Relaxed structures: Pt2GeCO2

In Pt2GeCO2, one O atom in 8 (3-fold site) was replaced by N or F. All runs used one cell of 24 atoms, in which the atoms and the lattice relaxed.

N substituting for O (3-fold site) in Pt2GeCO2 (Pc), 1 in 8, relaxed in PBEsol (GPAW) (doubtful):
24
Lattice="5.1222 -0.0935 5.2197 -5.3178 5.5349 0.0997 -5.1419 -5.3643 0.1198" pbc="T T T"
Pt -9.12 1.309 0.268
O -4.479 3.948 0.406
Pt -3.934 0.698 0.483
O -0.798 0.869 0.468
N -5.949 0.777 0.731
C -3.469 -4.364 2.242
Ge -1.847 -1.812 2.219
Ge -1.992 3.656 2.203
C -3.485 0.906 2.526
Pt -1.474 1.352 2.572
Pt -6.758 1.396 2.691
O 0.831 1.806 2.696
Pt 1.272 -0.972 2.821
Pt -3.927 -1.011 3.008
O -4.324 1.715 3.102
O -0.787 -0.634 3.199
O -6.013 -0.621 3.35
Ge -2.04 -3.543 4.843
C 1.763 -1.187 4.832
Ge -1.785 1.873 4.867
C -3.652 -0.741 5.133
Pt 3.761 -1.321 5.183
O 0.93 -2.074 5.282
Pt -1.65 -1.192 5.286

F substituting for O (3-fold site) in Pt2GeCO2 (Pc), 1 in 8, relaxed in PBEsol (GPAW):
24
Lattice="5.3971 0.16 5.352 -5.43 5.3392 0.1982 -5.5354 -5.436 -0.0309" pbc="T T T"
O -4.755 -1.629 0.244
O -0.204 0.429 0.273
Pt -3.526 0.936 0.381
F -5.749 1.014 0.615
Pt -9.086 0.396 0.683
Ge -2.308 -1.654 2.241
Ge -2.041 3.74 2.313
C 1.383 0.994 2.532
Pt -2.173 -4.003 2.612
C -3.643 1.211 2.724
Pt -1.683 1.428 2.807
O 0.472 1.815 2.779
Pt 1.178 -0.976 2.889
O -4.514 2.08 2.973
Pt -4.308 -0.654 3.097
O -1.003 -0.73 3.223
O -6.494 -0.605 3.294
Ge -1.503 -3.619 4.928
C -3.592 -1.223 4.938
C 1.546 -0.843 5.01
Ge -1.898 1.969 5.221
Pt -1.621 -1.228 5.304
Pt 3.526 -0.987 5.284
O 1.197 3.272 5.326
